Relaxed structures: SnCu

In SnCu, one Sn atom in 16 was replaced by Fe, Co or Ni. All runs used one cell of 32 atoms, in which the atoms and the lattice relaxed.

Fe substituting for Sn in SnCu (P63/mmc), 1 in 16, spin-polarized, relaxed in r2SCAN:
{"group": "P-6m2", "cell": {"a": 8.214, "c": 10.015}, "sites": [["Cu", "2h", "1/3", "2/3", 0.1252], ["Cu", "2h", "1/3", "2/3", 0.3735], ["Cu", "6n", 0.3278, 0.1639, 0.1225], ["Cu", "6n", 0.334, 0.167, 0.3744], ["Fe", "1a", 0, 0, 0], ["Sn", "1b", 0, 0, 0.5], ["Sn", "2i", "2/3", "1/3", 0.2471], ["Sn", "3j", 0.5, 0.0001, 0], ["Sn", "3k", 0.5, 0, 0.5], ["Sn", "6n", 0.1641, 0.3282, 0.2443]]}

Fe substituting for Sn in SnCu (P63/mmc), 1 in 16, spin-polarized, relaxed in PBEsol:
{"group": "P-6m2", "cell": {"a": 8.167, "c": 9.946}, "sites": [["Cu", "2h", "1/3", "2/3", 0.1252], ["Cu", "2h", "1/3", "2/3", 0.3736], ["Cu", "6n", 0.3253, 0.1627, 0.122], ["Cu", "6n", 0.3343, 0.1672, 0.3741], ["Fe", "1a", 0, 0, 0], ["Sn", "1b", 0, 0, 0.5], ["Sn", "2i", "2/3", "1/3", 0.2457], ["Sn", "3j", 0.5002, 0.0004, 0], ["Sn", "3k", 0.5002, 0.0004, 0.5], ["Sn", "6n", 0.1642, 0.3283, 0.2446]]}

Co substituting for Sn in SnCu (P63/mmc), 1 in 16, spin-polarized, relaxed in r2SCAN:
{"group": "P-6m2", "cell": {"a": 8.202, "c": 10.025}, "sites": [["Co", "1a", 0, 0, 0], ["Cu", "2h", "1/3", "2/3", 0.125], ["Cu", "2h", "1/3", "2/3", 0.3733], ["Cu", "6n", 0.3244, 0.1622, 0.1219], ["Cu", "6n", 0.3346, 0.1673, 0.3742], ["Sn", "1b", 0, 0, 0.5], ["Sn", "2i", "2/3", "1/3", 0.2451], ["Sn", "3j", 0.5004, 0.0008, 0], ["Sn", "3k", 0.0003, 0.5001, 0.5], ["Sn", "6n", 0.1645, 0.3289, 0.2455]]}

Co substituting for Sn in SnCu (P63/mmc), 1 in 16, spin-polarized, relaxed in PBEsol:
{"group": "P-6m2", "cell": {"a": 8.152, "c": 9.953}, "sites": [["Co", "1a", 0, 0, 0], ["Cu", "2h", "1/3", "2/3", 0.1254], ["Cu", "2h", "1/3", "2/3", 0.3739], ["Cu", "6n", 0.3218, 0.1609, 0.1213], ["Cu", "6n", 0.3349, 0.1674, 0.3739], ["Sn", "1b", 0, 0, 0.5], ["Sn", "2i", "2/3", "1/3", 0.2436], ["Sn", "3j", 0.5003, 0.0007, 0], ["Sn", "3k", 0.5004, 0.0009, 0.5], ["Sn", "6n", 0.1641, 0.3283, 0.245]]}

Ni substituting for Sn in SnCu (P63/mmc), 1 in 16, relaxed in r2SCAN:
{"group": "P-6m2", "cell": {"a": 8.185, "c": 10.028}, "sites": [["Cu", "2h", "1/3", "2/3", 0.1253], ["Cu", "2h", "1/3", "2/3", 0.3734], ["Cu", "6n", 0.3223, 0.1612, 0.1211], ["Cu", "6n", 0.3343, 0.1672, 0.374], ["Ni", "1a", 0, 0, 0], ["Sn", "1b", 0, 0, 0.5], ["Sn", "2i", "2/3", "1/3", 0.2448], ["Sn", "3j", 0.5005, 0.001, 0], ["Sn", "3k", 0.5003, 0.0007, 0.5], ["Sn", "6n", 0.1638, 0.3276, 0.244]]}

Ni substituting for Sn in SnCu (P63/mmc), 1 in 16, relaxed in PBEsol:
{"group": "P-6m2", "cell": {"a": 8.141, "c": 9.969}, "sites": [["Cu", "2h", "1/3", "2/3", 0.1252], ["Cu", "2h", "1/3", "2/3", 0.3736], ["Cu", "6n", 0.3212, 0.1606, 0.1212], ["Cu", "6n", 0.3347, 0.1674, 0.3739], ["Ni", "1a", 0, 0, 0], ["Sn", "1b", 0, 0, 0.5], ["Sn", "2i", "2/3", "1/3", 0.2437], ["Sn", "3j", 0.5006, 0.0012, 0], ["Sn", "3k", 0.5003, 0.0005, 0.5], ["Sn", "6n", 0.164, 0.3281, 0.2445]]}

Ni substituting for Sn in SnCu (P63/mmc), 1 in 16, relaxed in HISS:
{"group": "P-6m2", "cell": {"a": 8.182, "c": 10.097}, "sites": [["Cu", "2h", "1/3", "2/3", 0.1249], ["Cu", "2h", "1/3", "2/3", 0.3728], ["Cu", "6n", 0.3246, 0.1623, 0.1219], ["Cu", "6n", 0.3339, 0.167, 0.3744], ["Ni", "1a", 0, 0, 0], ["Sn", "1b", 0, 0, 0.5], ["Sn", "2i", "2/3", "1/3", 0.2462], ["Sn", "3j", 0.5011, 0.0022, 0], ["Sn", "3k", 0.5, 0, 0.5], ["Sn", "6n", 0.1637, 0.3273, 0.2438]]}

Ni substituting for Sn in SnCu (P63/mmc), 1 in 16, relaxed in HSE06:
{"group": "P-6m2", "cell": {"a": 8.216, "c": 10.129}, "sites": [["Cu", "2h", "1/3", "2/3", 0.125], ["Cu", "2h", "1/3", "2/3", 0.373], ["Cu", "6n", 0.323, 0.1615, 0.1215], ["Cu", "6n", 0.3344, 0.1672, 0.3742], ["Ni", "1a", 0, 0, 0], ["Sn", "1b", 0, 0, 0.5], ["Sn", "2i", "2/3", "1/3", 0.2447], ["Sn", "3j", 0.501, 0.002, 0], ["Sn", "3k", 0.5001, 0.0002, 0.5], ["Sn", "6n", 0.1638, 0.3276, 0.2441]]}
